Relaxed structures: GaAlB2N4

Biaxial strain was applied to GaAlB2N4 in the (001) plane. Positive strain is tensile. Indices refer to the conventional cell of the ordered crystal (Amm2). On the tetragonal axes of the simpler crystal in which Al and Ga aren't told apart, (001) is of the type {001}. The atoms and the rest of the lattice relaxed, so that the only stress is the imposed one.

GaAlB2N4 (Amm2), relaxed in r2SCAN (VASP):
{"group": "Amm2", "cell": {"a": 2.813, "b": 5.621, "c": 8.345}, "sites": [["Al", "2b", 0.5, 0, 0.5007], ["B", "4d", 0, 0.248, 0.25], ["Ga", "2b", 0.5, 0, 0.9993], ["N", "2a", 0, 0, 0.1504], ["N", "2a", 0, 0, 0.6439], ["N", "4e", 0.5, 0.2447, 0.3528]]}

GaAlB2N4 (Amm2), relaxed in OFR2 (VASP):
{"group": "Amm2", "cell": {"a": 2.819, "b": 5.632, "c": 8.369}, "sites": [["Al", "2b", 0.5, 0, 0.5006], ["B", "4d", 0, 0.2486, 0.25], ["Ga", "2b", 0.5, 0, 0.9996], ["N", "2a", 0, 0, 0.1501], ["N", "2a", 0, 0, 0.6442], ["N", "4e", 0.5, 0.2452, 0.3528]]}

GaAlB2N4 (Amm2), -1.6% biaxial strain in the (001) plane, relaxed in r2SCAN (VASP):
{"group": "Amm2", "cell": {"a": 2.768, "b": 5.531, "c": 8.432}, "sites": [["Al", "2b", 0.5, 0, 0.5005], ["B", "4d", 0, 0.2485, 0.25], ["Ga", "2b", 0.5, 0, 0.9996], ["N", "2a", 0, 0, 0.1509], ["N", "2a", 0, 0, 0.6441], ["N", "4e", 0.5, 0.2449, 0.3525]]}

GaAlB2N4 (Amm2), -1.6% biaxial strain in the (001) plane, relaxed in PBEsol (VASP):
{"group": "Amm2", "cell": {"a": 2.761, "b": 5.514, "c": 8.442}, "sites": [["Al", "2b", 0.5, 0, 0.5004], ["B", "4d", 0, 0.249, 0.25], ["Ga", "2b", 0.5, 0, 0.9997], ["N", "2a", 0, 0, 0.1511], ["N", "2a", 0, 0, 0.6454], ["N", "4e", 0.5, 0.2454, 0.3517]]}

GaAlB2N4 (Amm2), -1.6% biaxial strain in the (001) plane, relaxed in OFR2 (VASP):
{"group": "Amm2", "cell": {"a": 2.774, "b": 5.541, "c": 8.457}, "sites": [["Al", "2b", 0.5, 0, 0.5004], ["B", "4d", 0, 0.2489, 0.25], ["Ga", "2b", 0.5, 0, 0.9997], ["N", "2a", 0, 0, 0.1505], ["N", "2a", 0, 0, 0.6445], ["N", "4e", 0.5, 0.2453, 0.3525]]}

GaAlB2N4 (Amm2), -0.8% biaxial strain in the (001) plane, relaxed in r2SCAN (VASP):
{"group": "Amm2", "cell": {"a": 2.79, "b": 5.576, "c": 8.389}, "sites": [["Al", "2b", 0.5, 0, 0.5006], ["B", "4d", 0, 0.2482, 0.25], ["Ga", "2b", 0.5, 0, 0.9995], ["N", "2a", 0, 0, 0.1507], ["N", "2a", 0, 0, 0.644], ["N", "4e", 0.5, 0.2448, 0.3527]]}

GaAlB2N4 (Amm2), -0.8% biaxial strain in the (001) plane, relaxed in PBEsol (VASP):
{"group": "Amm2", "cell": {"a": 2.783, "b": 5.559, "c": 8.398}, "sites": [["Al", "2b", 0.5, 0, 0.5006], ["B", "4d", 0, 0.2488, 0.25], ["Ga", "2b", 0.5, 0, 0.9995], ["N", "2a", 0, 0, 0.1509], ["N", "2a", 0, 0, 0.6454], ["N", "4e", 0.5, 0.2453, 0.3518]]}

GaAlB2N4 (Amm2), -0.8% biaxial strain in the (001) plane, relaxed in OFR2 (VASP):
{"group": "Amm2", "cell": {"a": 2.796, "b": 5.587, "c": 8.413}, "sites": [["Al", "2b", 0.5, 0, 0.5005], ["B", "4d", 0, 0.2488, 0.25], ["Ga", "2b", 0.5, 0, 0.9996], ["N", "2a", 0, 0, 0.1503], ["N", "2a", 0, 0, 0.6444], ["N", "4e", 0.5, 0.2453, 0.3527]]}

GaAlB2N4 (Amm2), +0.8% biaxial strain in the (001) plane, relaxed in r2SCAN (VASP):
{"group": "Amm2", "cell": {"a": 2.835, "b": 5.666, "c": 8.3}, "sites": [["Al", "2b", 0.5, 0, 0.5009], ["B", "4d", 0, 0.2477, 0.25], ["Ga", "2b", 0.5, 0, 0.9992], ["N", "2a", 0, 0, 0.1502], ["N", "2a", 0, 0, 0.6438], ["N", "4e", 0.5, 0.2446, 0.353]]}

GaAlB2N4 (Amm2), +0.8% biaxial strain in the (001) plane, relaxed in PBEsol (VASP):
{"group": "Amm2", "cell": {"a": 2.828, "b": 5.649, "c": 8.307}, "sites": [["Al", "2b", 0.5, 0, 0.5008], ["B", "4d", 0, 0.2483, 0.25], ["Ga", "2b", 0.5, 0, 0.9993], ["N", "2a", 0, 0, 0.1505], ["N", "2a", 0, 0, 0.6452], ["N", "4e", 0.5, 0.2452, 0.3521]]}

GaAlB2N4 (Amm2), +0.8% biaxial strain in the (001) plane, relaxed in OFR2 (VASP):
{"group": "Amm2", "cell": {"a": 2.841, "b": 5.677, "c": 8.324}, "sites": [["Al", "2b", 0.5, 0, 0.5006], ["B", "4d", 0, 0.2484, 0.25], ["Ga", "2b", 0.5, 0, 0.9995], ["N", "2a", 0, 0, 0.1499], ["N", "2a", 0, 0, 0.6441], ["N", "4e", 0.5, 0.2452, 0.353]]}

GaAlB2N4 (Amm2), +1.6% biaxial strain in the (001) plane, relaxed in r2SCAN (VASP):
{"group": "Amm2", "cell": {"a": 2.858, "b": 5.711, "c": 8.255}, "sites": [["Al", "2b", 0.5, 0, 0.501], ["B", "4d", 0, 0.2475, 0.25], ["Ga", "2b", 0.5, 0, 0.9991], ["N", "2a", 0, 0, 0.15], ["N", "2a", 0, 0, 0.6437], ["N", "4e", 0.5, 0.2445, 0.3531]]}

GaAlB2N4 (Amm2), +1.6% biaxial strain in the (001) plane, relaxed in PBEsol (VASP):
{"group": "Amm2", "cell": {"a": 2.85, "b": 5.694, "c": 8.26}, "sites": [["Al", "2b", 0.5, 0, 0.501], ["B", "4d", 0, 0.2481, 0.25], ["Ga", "2b", 0.5, 0, 0.9992], ["N", "2a", 0, 0, 0.1503], ["N", "2a", 0, 0, 0.6451], ["N", "4e", 0.5, 0.2451, 0.3522]]}

GaAlB2N4 (Amm2), +1.6% biaxial strain in the (001) plane, relaxed in OFR2 (VASP):
{"group": "Amm2", "cell": {"a": 2.864, "b": 5.722, "c": 8.277}, "sites": [["Al", "2b", 0.5, 0, 0.5007], ["B", "4d", 0, 0.2482, 0.25], ["Ga", "2b", 0.5, 0, 0.9994], ["N", "2a", 0, 0, 0.1497], ["N", "2a", 0, 0, 0.6439], ["N", "4e", 0.5, 0.2452, 0.3531]]}

GaAlB2N4 (Amm2), +1.6% biaxial strain in the (001) plane, other dimensions held, relaxed in r2SCAN (VASP):
{"group": "Amm2", "cell": {"a": 2.858, "b": 5.711, "c": 8.345}, "sites": [["Al", "2b", 0.5, 0, 0.5009], ["B", "4d", 0, 0.2475, 0.25], ["Ga", "2b", 0.5, 0, 0.9992], ["N", "2a", 0, 0, 0.15], ["N", "2a", 0, 0, 0.6435], ["N", "4e", 0.5, 0.2445, 0.3532]]}

GaAlB2N4 (Amm2), +1.6% biaxial strain in the (001) plane, other dimensions held, relaxed in PBEsol (VASP):
{"group": "Amm2", "cell": {"a": 2.85, "b": 5.694, "c": 8.353}, "sites": [["Al", "2b", 0.5, 0, 0.5009], ["B", "4d", 0, 0.2482, 0.25], ["Ga", "2b", 0.5, 0, 0.9992], ["N", "2a", 0, 0, 0.1504], ["N", "2a", 0, 0, 0.645], ["N", "4e", 0.5, 0.2452, 0.3523]]}

GaAlB2N4 (Amm2), +1.6% biaxial strain in the (001) plane, other dimensions held, relaxed in OFR2 (VASP):
{"group": "Amm2", "cell": {"a": 2.864, "b": 5.722, "c": 8.369}, "sites": [["Al", "2b", 0.5, 0, 0.5006], ["B", "4d", 0, 0.2483, 0.25], ["Ga", "2b", 0.5, 0, 0.9995], ["N", "2a", 0, 0, 0.1497], ["N", "2a", 0, 0, 0.6438], ["N", "4e", 0.5, 0.2452, 0.3532]]}
